Relaxed structures: Mn4Al4Si3Ge

In Mn4Al4Si3Ge, the spins of the Mn atoms were started parallel, alternating in sign from one plane of Mn to the next, or absent. Indices refer to the conventional cell of the ordered crystal (I4mm). On the tetragonal axes of the simpler crystal in which Si and Ge aren't told apart, (110) is of the type {100} and (101) is of the type {111}. The atoms, the lattice and the sizes of the moments relaxed in each state.

Mn4Al4Si3Ge (I4mm), spins ferromagnetic, relaxed in PBEsol (GPAW):
{"group": "I4mm", "cell": {"a": 5.394, "c": 11.467}, "sites": [["Al", "2a", 0, 0, 0.0917], ["Al", "2a", 0, 0, 0.6067], ["Al", "4b", 0, 0.5, 0.4017], ["Ge", "2a", 0, 0, 0.3899], ["Mn", "8c", 0.2452, 0.2452, 0.2486], ["Si", "2a", 0, 0, 0.8726], ["Si", "4b", 0, 0.5, 0.1206]]}

Mn4Al4Si3Ge (I4mm), spins ferromagnetic, relaxed in r2SCAN (VASP) (doubtful):
{"group": "I4mm", "cell": {"a": 5.371, "c": 11.756}, "sites": [["Al", "2a", 0, 0, 0.0933], ["Al", "2a", 0, 0, 0.5995], ["Al", "4b", 0, 0.5, 0.4047], ["Ge", "2a", 0, 0, 0.3899], ["Mn", "8c", 0.2496, 0.2496, 0.7486], ["Si", "2a", 0, 0, 0.8825], ["Si", "4b", 0, 0.5, 0.1154]]}

Mn4Al4Si3Ge (I4mm), no spin, relaxed in PBEsol (GPAW):
{"group": "I4mm", "cell": {"a": 5.476, "c": 11.077}, "sites": [["Al", "2a", 0, 0, 0.0971], ["Al", "2a", 0, 0, 0.6069], ["Al", "4b", 0, 0.5, 0.3984], ["Ge", "2a", 0, 0, 0.3815], ["Mn", "8c", 0.2487, 0.2487, 0.2486], ["Si", "2a", 0, 0, 0.8685], ["Si", "4b", 0, 0.5, 0.1273]]}

Mn4Al4Si3Ge (I4mm), no spin, relaxed in r2SCAN (VASP):
{"group": "I4mm", "cell": {"a": 5.507, "c": 10.992}, "sites": [["Al", "2a", 0, 0, 0.0995], ["Al", "2a", 0, 0, 0.6075], ["Al", "4b", 0, 0.5, 0.3964], ["Ge", "2a", 0, 0, 0.3809], ["Mn", "8c", 0.2496, 0.2496, 0.2486], ["Si", "2a", 0, 0, 0.8694], ["Si", "4b", 0, 0.5, 0.1278]]}
